Relaxed structures: Li2NbTaO6

In Li2NbTaO6, every Nb atom was replaced by P, V, As or Sb. Each began in the structure of Li2NbTaO6, and the atoms and the lattice relaxed within its symmetry.

Li2VTaO6 (R3), held on the lattice of Li2NbTaO6, relaxed in PBE (VASP):
{"group": "R3", "cell": {"a": 5.25, "c": 14.453}, "sites": [["Li", "3a", 0, 0, 0.3738], ["Li", "3a", 0, 0, 0.6557], ["O", "9b", 0.0069, 0.3909, 0.5714], ["O", "9b", 0.0178, 0.6384, 0.4202], ["Ta", "3a", 0, 0, 0.1421], ["V", "3a", 0, 0, 0.8537]]}
